Relaxed structures: In3Ga2Al3As8

In In3Ga2Al3As8, one Ga atom in 6 (site 1 of 2) was replaced by Zn, Cd or Sn. All runs used one cell of 48 atoms, in which the atoms and the lattice relaxed.

In3Ga2Al3As8 (Cm), relaxed in r2SCAN:
{"group": "Cm", "cell": {"a": 7.141, "b": 4.123, "c": 27.133, "beta": 95.02}, "sites": [["Al", "2a", 0.122, 0.5, 0.8661], ["Al", "2a", 0.2488, 0, 0.7464], ["Al", "2a", 0.2511, 0.5, 0.2533], ["As", "2a", 0.0302, 0, 0.0904], ["As", "2a", 0.0327, 0.5, 0.598], ["As", "2a", 0.1522, 0.5, 0.9565], ["As", "2a", 0.1595, 0, 0.4785], ["As", "2a", 0.2792, 0, 0.8376], ["As", "2a", 0.2813, 0.5, 0.3438], ["As", "2a", 0.406, 0.5, 0.718], ["As", "2a", 0.4084, 0, 0.2253], ["Ga", "2a", 0.0024, 0.5, 0.5072], ["Ga", "2a", 0.3756, 0.5, 0.6269], ["In", "2a", 0.127, 0, 0.3809], ["In", "2a", 0.3759, 0, 0.1275], ["In", "2a", 0.4979, 0.5, 0.9935]]}

In3Ga2Al3As8 (Cm), relaxed in PBEsol:
{"group": "Cm", "cell": {"a": 7.128, "b": 4.116, "c": 27.057, "beta": 95.02}, "sites": [["Al", "2a", 0.122, 0.5, 0.8662], ["Al", "2a", 0.2488, 0, 0.7464], ["Al", "2a", 0.251, 0.5, 0.2532], ["As", "2a", 0.0302, 0, 0.0905], ["As", "2a", 0.0326, 0.5, 0.5979], ["As", "2a", 0.1523, 0.5, 0.9568], ["As", "2a", 0.1595, 0, 0.4784], ["As", "2a", 0.2792, 0, 0.8377], ["As", "2a", 0.2814, 0.5, 0.3439], ["As", "2a", 0.406, 0.5, 0.7179], ["As", "2a", 0.4084, 0, 0.2252], ["Ga", "2a", 0.0023, 0.5, 0.5069], ["Ga", "2a", 0.3755, 0.5, 0.6267], ["In", "2a", 0.127, 0, 0.3809], ["In", "2a", 0.3759, 0, 0.1276], ["In", "2a", 0.4979, 0.5, 0.9937]]}

In3Ga2Al3As8 (started in Cm), relaxed in HSE06:
{"group": "R3m", "cell": {"a": 4.128, "c": 81.148}, "sites": [["Al", "3a", 0, 0, 0.2489], ["Al", "3a", 0, 0, 0.3779], ["Al", "3a", 0, 0, 0.7511], ["As", "3a", 0, 0, 0.0939], ["As", "3a", 0, 0, 0.2188], ["As", "3a", 0, 0, 0.3477], ["As", "3a", 0, 0, 0.4673], ["As", "3a", 0, 0, 0.5916], ["As", "3a", 0, 0, 0.7207], ["As", "3a", 0, 0, 0.8407], ["As", "3a", 0, 0, 0.9698], ["Ga", "3a", 0, 0, 0.1243], ["Ga", "3a", 0, 0, 0.4977], ["In", "3a", 0, 0, 0.0021], ["In", "3a", 0, 0, 0.6242], ["In", "3a", 0, 0, 0.8732]]}

Zn substituting for Ga (site 1 of 2) in In3Ga2Al3As8 (Cm), 1 in 6, relaxed in r2SCAN:
48
Lattice="-0.0004 -7.1279 -0.0007 -6.1727 -3.5643 0.0007 2.0622 -1.1906 -27.0835" pbc="T T T"
In -2.054 -8.318 -26.899
In -4.111 -4.755 -26.906
In 0.004 -4.754 -26.899
As -4.111 -9.509 -25.89
As -2.055 -5.942 -25.89
As 0.007 -2.378 -25.89
Al -4.111 -9.51 -23.424
Al -2.057 -5.941 -23.424
Al 0.007 -2.377 -23.424
As -4.111 -7.137 -22.672
As -0.001 -7.128 -22.672
As -2.048 -3.564 -22.672
Al -4.111 -7.112 -20.183
Al 0.02 -7.14 -20.183
Al -2.069 -3.576 -20.183
As -2.053 -8.319 -19.428
As -4.11 -4.755 -19.437
As 0.005 -4.755 -19.428
Zn -4.113 -4.753 -16.981
Ga -2.055 -8.318 -16.946
Ga 0.003 -4.753 -16.946
As -4.112 -9.512 -16.208
As -2.059 -5.94 -16.209
As 0.009 -2.375 -16.208
Ga -4.114 -9.491 -13.778
Ga -2.046 -5.947 -13.778
Ga -0.011 -2.384 -13.778
As -4.114 -7.12 -12.969
As 0.009 -7.133 -12.97
As -2.064 -3.569 -12.969
In -4.115 -7.125 -10.351
In 0.003 -7.13 -10.352
In -2.06 -3.566 -10.351
As -2.057 -8.317 -9.316
As -4.114 -4.753 -9.307
As 0.001 -4.753 -9.316
Al -2.057 -8.316 -6.88
Al -4.115 -4.752 -6.874
Al 0 -4.752 -6.88
As -4.114 -9.504 -6.107
As -2.057 -5.941 -6.107
As 0 -2.377 -6.107
In -4.114 -9.503 -3.473
In -2.058 -5.94 -3.473
In 0 -2.378 -3.473
As -4.114 -7.128 -2.441
As 0.001 -7.129 -2.446
As -2.057 -3.565 -2.441

Zn substituting for Ga (site 1 of 2) in In3Ga2Al3As8 (Cm), 1 in 6, relaxed in PBEsol:
48
Lattice="-0.0004 -7.1111 -0.001 -6.1581 -3.5559 0.001 2.0589 -1.1887 -27.0212" pbc="T T T"
In -2.048 -8.299 -26.842
In -4.1 -4.744 -26.849
In 0.005 -4.744 -26.842
As -4.1 -9.488 -25.833
As -2.049 -5.928 -25.833
As 0.008 -2.372 -25.833
Al -4.101 -9.489 -23.369
Al -2.052 -5.927 -23.368
Al 0.008 -2.371 -23.369
As -4.101 -7.121 -22.617
As -0.001 -7.111 -22.618
As -2.042 -3.555 -22.617
Al -4.101 -7.096 -20.132
Al 0.021 -7.123 -20.132
Al -2.064 -3.568 -20.132
As -2.048 -8.3 -19.377
As -4.099 -4.745 -19.379
As 0.005 -4.744 -19.377
Ga -2.05 -8.299 -16.9
Zn -4.102 -4.743 -16.936
Ga 0.004 -4.743 -16.9
As -4.101 -9.499 -16.173
As -2.061 -5.922 -16.174
As 0.017 -2.366 -16.173
Ga -4.104 -9.468 -13.744
Ga -2.039 -5.934 -13.744
Ga -0.011 -2.379 -13.744
As -4.103 -7.103 -12.942
As 0.011 -7.117 -12.944
As -2.058 -3.562 -12.942
In -4.104 -7.109 -10.333
In 0.004 -7.114 -10.335
In -2.054 -3.558 -10.333
As -2.05 -8.298 -9.3
As -4.103 -4.742 -9.29
As 0.002 -4.742 -9.3
Al -2.051 -8.297 -6.864
Al -4.104 -4.742 -6.857
Al 0.001 -4.742 -6.864
As -4.104 -9.482 -6.092
As -2.051 -5.927 -6.092
As 0.001 -2.372 -6.092
In -4.103 -9.48 -3.469
In -2.053 -5.926 -3.469
In 0 -2.373 -3.469
As -4.104 -7.111 -2.435
As 0.002 -7.112 -2.442
As -2.052 -3.557 -2.435

Zn substituting for Ga (site 1 of 2) in In3Ga2Al3As8 (Cm), 1 in 6, relaxed in HSE06:
48
Lattice="0 -7.1454 0.0003 -6.1881 -3.5727 -0.0003 2.0604 -1.1896 -27.059" pbc="T T T"
In -2.064 -8.335 -26.876
In -4.127 -4.763 -26.883
In -0.001 -4.763 -26.876
As -4.128 -9.528 -25.88
As -2.067 -5.952 -25.88
As -0.001 -2.379 -25.88
Al -4.127 -9.53 -23.415
Al -2.067 -5.952 -23.415
Al 0.002 -2.379 -23.415
As -4.127 -7.151 -22.664
As -0.007 -7.142 -22.663
As -2.058 -3.569 -22.664
Al 0.014 -7.153 -20.176
Al -4.126 -7.128 -20.176
Al -2.078 -3.58 -20.176
As -2.063 -8.336 -19.42
As -4.126 -4.763 -19.44
As -0.001 -4.763 -19.42
Zn -4.13 -4.761 -16.965
Ga -2.067 -8.334 -16.931
Ga -0.004 -4.761 -16.931
As -4.125 -9.525 -16.194
As -2.06 -5.956 -16.194
As -0.002 -2.383 -16.194
Ga -4.127 -9.512 -13.755
Ga -2.053 -5.96 -13.754
Ga -0.014 -2.388 -13.755
As -4.127 -7.135 -12.945
As 0.007 -7.149 -12.945
As -2.073 -3.576 -12.945
In -4.126 -7.142 -10.323
In 0.001 -7.146 -10.323
In -2.066 -3.574 -10.323
As -2.064 -8.335 -9.308
As -4.127 -4.763 -9.301
As -0.001 -4.763 -9.308
Al -2.063 -8.336 -6.865
Al -4.126 -4.763 -6.86
Al -0.001 -4.763 -6.865
As -4.126 -9.526 -6.095
As -2.063 -5.954 -6.095
As -0.001 -2.382 -6.095
In -4.124 -9.526 -3.458
In -2.063 -5.954 -3.458
In 0 -2.383 -3.458
As -4.127 -7.144 -2.444
As -0.001 -7.145 -2.448
As -2.065 -3.572 -2.444

Cd substituting for Ga (site 1 of 2) in In3Ga2Al3As8 (Cm), 1 in 6, relaxed in r2SCAN:
48
Lattice="-0.0009 -7.1531 -0.0024 -6.1944 -3.5773 0.0024 2.0805 -1.2012 -27.136" pbc="T T T"
In -2.05 -8.354 -26.96
In -4.114 -4.779 -26.977
In 0.015 -4.778 -26.96
As -4.114 -9.554 -25.965
As -2.053 -5.968 -25.963
As 0.022 -2.391 -25.965
Al -4.115 -9.556 -23.501
Al -2.058 -5.966 -23.499
Al 0.023 -2.389 -23.501
As -4.114 -7.179 -22.752
As 0.002 -7.155 -22.752
As -2.035 -3.578 -22.752
Al -4.115 -7.16 -20.265
Al 0.018 -7.164 -20.263
Al -2.052 -3.587 -20.265
As -4.111 -4.78 -19.624
As -2.05 -8.355 -19.477
As 0.016 -4.778 -19.477
Ga -2.057 -8.352 -16.987
Cd -4.122 -4.774 -17.003
Ga 0.01 -4.773 -16.987
As -4.119 -9.429 -16.187
As -1.952 -6.027 -16.19
As -0.089 -2.449 -16.187
Ga -4.127 -9.506 -13.758
Ga -2.035 -5.979 -13.759
Ga -0.026 -2.404 -13.758
As 0.023 -7.167 -12.963
As -4.126 -7.133 -12.957
As -2.081 -3.591 -12.957
In 0.01 -7.159 -10.34
In -4.127 -7.145 -10.335
In -2.071 -3.584 -10.335
As -2.061 -8.348 -9.321
As -4.127 -4.771 -9.295
As 0.004 -4.772 -9.321
Al -2.063 -8.346 -6.883
Al -4.129 -4.77 -6.863
Al 0.001 -4.77 -6.883
As -4.127 -9.536 -6.112
As -2.061 -5.963 -6.112
As 0 -2.388 -6.112
In -4.126 -9.535 -3.476
In -2.065 -5.961 -3.476
In -0.001 -2.39 -3.476
As -4.127 -7.154 -2.451
As 0.004 -7.156 -2.468
As -2.064 -3.579 -2.451

Cd substituting for Ga (site 1 of 2) in In3Ga2Al3As8 (Cm), 1 in 6, relaxed in PBEsol:
48
Lattice="-0.0007 -7.1357 -0.0015 -6.1794 -3.5685 0.0015 2.0695 -1.1948 -27.0678" pbc="T T T"
In -2.052 -8.33 -26.894
In -4.11 -4.763 -26.918
In 0.008 -4.763 -26.894
As -4.111 -9.528 -25.902
As -2.057 -5.949 -25.9
As 0.016 -2.38 -25.902
Al -4.112 -9.53 -23.439
Al -2.061 -5.946 -23.437
Al 0.017 -2.378 -23.439
As -4.112 -7.159 -22.693
As -0.006 -7.132 -22.693
As -2.036 -3.564 -22.693
Al -4.111 -7.14 -20.208
Al 0.009 -7.141 -20.207
Al -2.052 -3.574 -20.208
As -4.109 -4.764 -19.565
As -2.051 -8.331 -19.421
As 0.009 -4.762 -19.421
Cd -4.115 -4.76 -16.964
Ga -2.055 -8.329 -16.936
Ga 0.006 -4.76 -16.936
As -1.964 -6.002 -16.151
As -4.113 -9.417 -16.149
As -0.082 -2.434 -16.149
Ga -4.117 -9.483 -13.721
Ga -2.031 -5.963 -13.722
Ga -0.026 -2.397 -13.721
As -4.117 -7.115 -12.929
As 0.022 -7.149 -12.933
As -2.077 -3.581 -12.929
In -4.117 -7.127 -10.316
In 0.011 -7.142 -10.32
In -2.067 -3.575 -10.316
As -2.056 -8.327 -9.303
As -4.117 -4.759 -9.274
As 0.003 -4.76 -9.303
Al -2.058 -8.326 -6.865
Al 0.002 -4.759 -6.865
Al -4.119 -4.758 -6.843
As -4.117 -9.513 -6.096
As -2.056 -5.949 -6.096
As 0 -2.383 -6.096
In -4.115 -9.51 -3.471
In -2.06 -5.947 -3.47
In -0.001 -2.385 -3.471
As 0.004 -7.138 -2.463
As -4.118 -7.135 -2.444
As -2.06 -3.57 -2.444

Cd substituting for Ga (site 1 of 2) in In3Ga2Al3As8 (Cm), 1 in 6, relaxed in HSE06:
48
Lattice="-0.0007 -7.165 0.0002 -6.2047 -3.5831 -0.0002 2.0666 -1.1931 -27.1385" pbc="T T T"
In -2.069 -8.359 -26.966
In -4.136 -4.777 -26.983
In 0 -4.777 -26.966
As -4.138 -9.559 -25.981
As -2.074 -5.968 -25.98
As 0.004 -2.385 -25.981
Al -4.136 -9.563 -23.517
Al -2.075 -5.967 -23.516
Al 0.009 -2.385 -23.517
As -4.136 -7.182 -22.768
As -0.013 -7.158 -22.767
As -2.053 -3.575 -22.768
Al -4.135 -7.164 -20.282
Al 0.003 -7.167 -20.281
Al -2.069 -3.585 -20.282
As -4.134 -4.779 -19.638
As -2.067 -8.36 -19.491
As 0.001 -4.778 -19.491
Ga -2.073 -8.356 -16.997
Cd -4.14 -4.775 -17.019
Ga -0.005 -4.774 -16.997
As -4.135 -9.442 -16.186
As -1.967 -6.03 -16.185
As -0.096 -2.446 -16.186
Ga -4.14 -9.519 -13.747
Ga -2.045 -5.985 -13.745
Ga -0.032 -2.403 -13.747
As 0.016 -7.175 -12.945
As -4.14 -7.141 -12.943
As -2.091 -3.592 -12.943
In -4.139 -7.156 -10.316
In 0.004 -7.168 -10.318
In -2.078 -3.586 -10.316
As -2.071 -8.358 -9.317
As -4.14 -4.775 -9.297
As -0.003 -4.776 -9.317
Al -2.07 -8.358 -6.872
Al -4.139 -4.776 -6.857
Al -0.002 -4.776 -6.872
As -4.138 -9.55 -6.104
As -2.069 -5.971 -6.104
As -0.004 -2.389 -6.104
In -4.135 -9.55 -3.466
In -2.07 -5.97 -3.466
In -0.002 -2.392 -3.466
As -4.139 -7.163 -2.456
As -0.001 -7.165 -2.468
As -2.071 -3.582 -2.456

Sn substituting for Ga (site 1 of 2) in In3Ga2Al3As8 (Cm), 1 in 6, relaxed in r2SCAN:
48
Lattice="0.0004 -7.1954 0.0004 -6.2316 -3.5974 -0.0004 2.0744 -1.1977 -27.0381" pbc="T T T"
In -2.08 -8.393 -26.872
In -4.157 -4.795 -26.878
In -0.003 -4.795 -26.872
As -4.157 -9.594 -25.888
As -2.081 -5.994 -25.887
As -0.001 -2.396 -25.888
Al -4.157 -9.595 -23.448
Al -2.082 -5.993 -23.447
Al 0 -2.396 -23.448
As -4.157 -7.197 -22.681
As -0.005 -7.192 -22.681
As -2.077 -3.594 -22.681
Al -4.157 -7.216 -20.222
Al -0.021 -7.183 -20.222
Al -2.061 -3.585 -20.222
As -4.157 -4.795 -19.53
As -2.079 -8.393 -19.441
As -0.002 -4.796 -19.441
Ga -2.078 -8.394 -16.98
Ga -0.001 -4.796 -16.98
Sn -4.156 -4.796 -16.874
As -4.156 -9.417 -16.12
As -1.926 -6.083 -16.121
As -0.154 -2.485 -16.12
Ga -4.156 -9.567 -13.638
Ga -2.056 -6.008 -13.638
Ga -0.024 -2.41 -13.638
As -4.156 -7.177 -12.915
As 0.014 -7.203 -12.915
As -2.094 -3.605 -12.915
In -4.155 -7.187 -10.267
In 0.007 -7.199 -10.267
In -2.085 -3.601 -10.267
As -2.078 -8.394 -9.292
As -4.155 -4.796 -9.272
As -0.001 -4.797 -9.292
Al -2.077 -8.394 -6.841
Al -4.155 -4.796 -6.827
Al 0 -4.797 -6.841
As -4.154 -9.591 -6.092
As -2.076 -5.997 -6.092
As -0.003 -2.4 -6.092
In -4.153 -9.591 -3.443
In -2.076 -5.996 -3.443
In -0.001 -2.4 -3.443
As -4.154 -7.194 -2.457
As 0.001 -7.196 -2.461
As -2.078 -3.598 -2.457

Sn substituting for Ga (site 1 of 2) in In3Ga2Al3As8 (Cm), 1 in 6, relaxed in PBEsol:
48
Lattice="0.0008 -7.1808 0.0007 -6.2192 -3.5897 -0.0007 2.0685 -1.1942 -26.9635" pbc="T T T"
In -2.077 -8.375 -26.802
In -4.15 -4.785 -26.81
In -0.004 -4.785 -26.802
As -4.15 -9.573 -25.825
As -2.079 -5.98 -25.823
As -0.003 -2.39 -25.825
Al -4.15 -9.575 -23.385
Al -2.08 -5.979 -23.383
Al -0.001 -2.389 -23.385
As -4.151 -7.181 -22.625
As -0.007 -7.176 -22.624
As -2.075 -3.585 -22.625
Al -4.15 -7.201 -20.167
Al -0.024 -7.167 -20.166
Al -2.057 -3.576 -20.167
As -4.151 -4.784 -19.485
As -2.077 -8.375 -19.388
As -0.004 -4.785 -19.388
Ga -2.074 -8.376 -16.932
Ga -0.001 -4.786 -16.932
Sn -4.149 -4.785 -16.834
As -4.149 -9.401 -16.069
As -1.927 -6.068 -16.07
As -0.151 -2.477 -16.069
Ga -4.148 -9.551 -13.593
Ga -2.056 -5.993 -13.594
Ga -0.021 -2.403 -13.593
As -4.148 -7.163 -12.876
As 0.012 -7.187 -12.876
As -2.089 -3.597 -12.876
In -4.147 -7.171 -10.237
In 0.007 -7.185 -10.237
In -2.081 -3.594 -10.237
As -2.073 -8.376 -9.268
As -0.001 -4.787 -9.268
As -4.147 -4.786 -9.246
Al -2.073 -8.377 -6.817
Al -4.147 -4.786 -6.801
Al 0 -4.787 -6.817
As -4.146 -9.57 -6.073
As -2.071 -5.984 -6.072
As -0.003 -2.395 -6.073
In -4.144 -9.572 -3.434
In -2.072 -5.984 -3.434
In -0.001 -2.396 -3.434
As -4.146 -7.179 -2.452
As 0.002 -7.182 -2.458
As -2.074 -3.591 -2.452

Sn substituting for Ga (site 1 of 2) in In3Ga2Al3As8 (Cm), 1 in 6, relaxed in HSE06:
48
Lattice="0 -7.1964 -0.0001 -6.2323 -3.5982 0.0001 2.0777 -1.1996 -27.0655" pbc="T T T"
In -2.077 -8.396 -26.897
In -4.154 -4.798 -26.904
In 0 -4.798 -26.897
As -4.155 -9.597 -25.92
As -2.079 -5.996 -25.92
As 0.002 -2.398 -25.92
Al -4.155 -9.598 -23.474
Al -2.08 -5.996 -23.473
Al 0.003 -2.397 -23.474
As -4.155 -7.201 -22.713
As -0.003 -7.195 -22.713
As -2.074 -3.596 -22.713
Al -4.155 -7.216 -20.251
Al -0.017 -7.187 -20.251
Al -2.06 -3.589 -20.251
As -4.155 -4.798 -19.561
As -2.077 -8.396 -19.473
As 0 -4.798 -19.473
Ga -2.077 -8.396 -17.006
Ga 0 -4.798 -17.006
Sn -4.155 -4.798 -16.901
As -4.155 -9.413 -16.143
As -1.919 -6.088 -16.143
As -0.158 -2.49 -16.143
Ga -4.155 -9.568 -13.664
Ga -2.054 -6.011 -13.664
Ga -0.023 -2.412 -13.664
As -4.155 -7.179 -12.914
As 0.015 -7.205 -12.914
As -2.093 -3.607 -12.914
In -4.155 -7.188 -10.266
In 0.008 -7.201 -10.266
In -2.085 -3.603 -10.266
As -2.077 -8.396 -9.294
As -4.155 -4.798 -9.272
As 0 -4.798 -9.294
Al -2.077 -8.396 -6.84
Al -4.155 -4.798 -6.825
Al 0 -4.798 -6.84
As -4.155 -9.593 -6.086
As -2.076 -5.998 -6.086
As -0.002 -2.4 -6.086
In -4.154 -9.593 -3.44
In -2.077 -5.997 -3.44
In -0.001 -2.401 -3.44
As -4.155 -7.195 -2.457
As 0.001 -7.197 -2.462
As -2.078 -3.599 -2.457
